Relaxed structures: RhIn3

The crystal structure of RhIn3 was changed from P42/mnm to Pnma or Cmcm. The composition was held, and the atoms and the lattice relaxed within each structure's symmetry.

RhIn3 (Cmcm), relaxed in PBEsol (GPAW):
{"group": "Cmcm", "cell": {"a": 3.79, "b": 9.729, "c": 8.748}, "sites": [["In", "4c", 0, 0.0549, 0.25], ["In", "8f", 0, 0.3583, 0.0486], ["Rh", "4c", 0, 0.2331, 0.75]]}
